Tetragonal ZrVSb from first principles

The starting structure is a calculated one, made by putting other elements into a structure from the Materials Project or the Crystallography Open Database and relaxing it with the learned potential PET-OMat.

How was it computed?
r2SCAN: meta-GGA DFT (our DFT code), gave the structure
HSE06: hybrid DFT (our DFT code), at the r2SCAN geometry
PBEsol: plane-wave DFT (our DFT code), relaxed for itself
PET-OMAD-S: machine-learned potential, relaxed for itself

Computing times, on virtual CPUs of a shared AMD EPYC server
Method | k-points | One run
r2SCAN (our DFT code) | 10×10×10 | 52 s on 1 CPU
r2SCAN (VASP) | 10×10×10 | not given
PBEsol (our DFT code) | 10×10×10 | 29 s on 1 CPU
OFR2 (VASP) | 10×10×10 | not given
r2SCAN-L (VASP) | 10×10×10 | not given
r2SCAN+D3(BJ)-ATM (our DFT code) | 10×10×10 | 28 s on 1 CPU
HSE06 (our DFT code) | 10×10×10 | 38 s on 16 CPUs
PET-OMAD-S | n/a | under 1 s on 1 CPU
PBEsol+DMFT (w2dynamics) | 10×10×10 | not given
One run is the wall time to compute the 6-atom cell from scratch, at fixed geometry with those k-points, plus any analysis of its bands, orbitals and charges, which differs between methods. DMFT's k-points and times are for primitive cells, which can have fewer atoms, and one run covers its bands and all the iterations of its loop.

HSE06 tends to make a metal's bands too wide and its moments too large, so a GGA is often nearer to measurement. The density of states is a broadened average over interpolated bands, and can be 20% or more from the value at the Fermi level itself.

Where are the atoms?
The crystal is tetragonal (I4/mmm). Its primitive cell in POSCAR format:
ZrVSb
1.0
-4.028 0 0
0 4.028 0
2.014 -2.014 -7.2144
V Zr Sb
2 2 2
Direct
0 0.5 0
0.5 0 0
0.8359 0.8359 0.6718
0.1641 0.1641 0.3282
0.6304 0.6304 0.2608
0.3696 0.3696 0.7392

What does the calculation predict?
Property | r2SCAN | HSE06 | PBEsol | PET-OMAD-S
Formation energy (eV/atom) | −0.542 | n/a | −0.495 | −0.485
Volume per atom (Å³) | 19.51 | n/a | 18.97 | 18.75
Bulk modulus (GPa) | n/a | n/a | 138 | 132
Density of states at E_F (states/eV per atom) | 0.56 | 0.40 | 0.63 | n/a
Shear modulus (GPa) | n/a | n/a | 51 | 42
Debye temperature from elasticity (K) | n/a | n/a | 322 | 293

It has no band gap in r2SCAN, and the states at the Fermi level are mainly V d and Zr d. It has none in HSE06 either. Dynamical mean-field theory (PBEsol+DMFT in w2dynamics; U = 4.9 eV and J = 0.64 eV on V d; a static U of 2 eV on Sb p) describes the paramagnet at 600 K. Such results depend on U and J, and some true Mott insulators stay metals. The paramagnet is a Fermi liquid. It has a mass enhancement of 1.2 and no large unscreened d moment.

What is known of its stability?
At 0 K, PBEsol finds no imaginary vibration at the zone centre, though PET-OMAD-S finds it unstable, with imaginary vibration in a supercell of 24 atoms (down to 179i cm⁻¹).